Relaxed structures: CuSe2

The amount of S in CuSe2 was varied, by putting it in place of one Se atom in cells of 24 and 12 atoms. In each cell the atoms and the lattice relaxed.

S substituting for Se in CuSe2 (Pa-3), 6.25% S, relaxed in PBE (VASP):
{"group": "R3", "cell": {"a": 8.707, "c": 21.291}, "sites": [["Cu", "3a", 0, 0, 0.4995], ["Cu", "3a", 0, 0, 0.9998], ["Cu", "9b", 0.1666, 0.8332, 0.333], ["Cu", "9b", 0.1719, 0.8278, 0.8341], ["S", "3a", 0, 0, 0.1975], ["Se", "3a", 0, 0, 0.3021], ["Se", "3a", 0, 0, 0.6952], ["Se", "3a", 0, 0, 0.806], ["Se", "9b", 0.0179, 0.2589, 0.5646], ["Se", "9b", 0.0182, 0.2588, 0.0649], ["Se", "9b", 0.0918, 0.6856, 0.1019], ["Se", "9b", 0.0924, 0.6854, 0.6014]]}

S substituting for Se in CuSe2 (Pa-3), 12.5% S, relaxed in PBE (VASP) (doubtful):
{"group": "R3", "cell": {"a": 8.683, "c": 10.612}, "sites": [["Cu", "3a", 0, 0, 0.9986], ["Cu", "9b", 0.0113, 0.5054, 0.0011], ["S", "3a", 0, 0, 0.3962], ["Se", "3a", 0, 0, 0.6049], ["Se", "9b", 0.019, 0.2607, 0.8695], ["Se", "9b", 0.0924, 0.684, 0.7961]]}
